Relaxed structures: Ag2CdPbO4

In Ag2CdPbO4, a fraction x of the Ag atoms was replaced by Na. Every composition used one cell of 8 atoms with 2 of these sites, and the atoms and the lattice relaxed.

Ag2CdPbO4 (I-42m), relaxed in BEEF-vdW (VASP):
{"group": "I-42m", "cell": {"a": 5.118, "c": 11.143}, "sites": [["Ag", "4d", 0, 0.5, 0.25], ["Cd", "2b", 0, 0, 0.5], ["O", "8i", 0.2413, 0.2413, 0.8887], ["Pb", "2a", 0, 0, 0]]}

Ag2CdPbO4 (I-42m), relaxed in HSEsol (our DFT code):
{"group": "I-42m", "cell": {"a": 4.964, "c": 10.751}, "sites": [["Ag", "4d", 0, 0.5, 0.25], ["Cd", "2b", 0, 0, 0.5], ["O", "8i", 0.2402, 0.2402, 0.891], ["Pb", "2a", 0, 0, 0]]}

Ag2CdPbO4 (I-42m), relaxed in HSE06 (our DFT code):
{"group": "I-42m", "cell": {"a": 5.023, "c": 10.944}, "sites": [["Ag", "4d", 0, 0.5, 0.25], ["Cd", "2b", 0, 0, 0.5], ["O", "8i", 0.2393, 0.2393, 0.8927], ["Pb", "2a", 0, 0, 0]]}

Ag2CdPbO4 (I-42m), relaxed in LDA (SIESTA):
{"group": "I-42m", "cell": {"a": 4.919, "c": 10.767}, "sites": [["Ag", "4d", 0, 0.5, 0.25], ["Cd", "2b", 0, 0, 0.5], ["O", "8i", 0.2464, 0.2464, 0.8823], ["Pb", "2a", 0, 0, 0]]}

NaAgCdPbO4 (I-4), relaxed in BEEF-vdW (VASP):
{"group": "I-4", "cell": {"a": 5.108, "c": 10.99}, "sites": [["Ag", "2c", 0, 0.5, 0.25], ["Cd", "2b", 0, 0, 0.5], ["Na", "2d", 0, 0.5, 0.75], ["O", "8g", 0.235, 0.2448, 0.8875], ["Pb", "2a", 0, 0, 0]]}

NaAgCdPbO4 (I-4), relaxed in HSEsol (our DFT code):
{"group": "I-4", "cell": {"a": 4.956, "c": 10.629}, "sites": [["Ag", "2c", 0, 0.5, 0.25], ["Cd", "2b", 0, 0, 0.5], ["Na", "2d", 0, 0.5, 0.75], ["O", "8g", 0.2357, 0.2432, 0.8893], ["Pb", "2a", 0, 0, 0]]}

NaAgCdPbO4 (I-4), relaxed in HSE06 (our DFT code):
{"group": "I-4", "cell": {"a": 5.013, "c": 10.762}, "sites": [["Ag", "2c", 0, 0.5, 0.25], ["Cd", "2b", 0, 0, 0.5], ["Na", "2d", 0, 0.5, 0.75], ["O", "8g", 0.2336, 0.2437, 0.8903], ["Pb", "2a", 0, 0, 0]]}

NaAgCdPbO4 (I-4), relaxed in LDA (SIESTA):
{"group": "I-4", "cell": {"a": 4.925, "c": 10.691}, "sites": [["Ag", "2c", 0, 0.5, 0.25], ["Cd", "2b", 0, 0, 0.5], ["Na", "2d", 0, 0.5, 0.75], ["O", "8g", 0.244, 0.755, 0.1167], ["Pb", "2a", 0, 0, 0]]}

Na2CdPbO4 (I-42m), relaxed in BEEF-vdW (VASP):
{"group": "I-42m", "cell": {"a": 5.098, "c": 10.794}, "sites": [["Cd", "2b", 0, 0, 0.5], ["Na", "4d", 0, 0.5, 0.25], ["O", "8i", 0.2387, 0.2387, 0.885], ["Pb", "2a", 0, 0, 0]]}

Na2CdPbO4 (I-42m), relaxed in HSE06 (our DFT code):
{"group": "I-42m", "cell": {"a": 4.996, "c": 10.621}, "sites": [["Cd", "2b", 0, 0, 0.5], ["Na", "4d", 0, 0.5, 0.25], ["O", "8i", 0.2381, 0.2381, 0.8877], ["Pb", "2a", 0, 0, 0]]}

Na2CdPbO4 (I-42m), relaxed in LDA (SIESTA):
{"group": "I-42m", "cell": {"a": 4.93, "c": 10.58}, "sites": [["Cd", "2b", 0, 0, 0.5], ["Na", "4d", 0, 0.5, 0.25], ["O", "8i", 0.2427, 0.2427, 0.8832], ["Pb", "2a", 0, 0, 0]]}
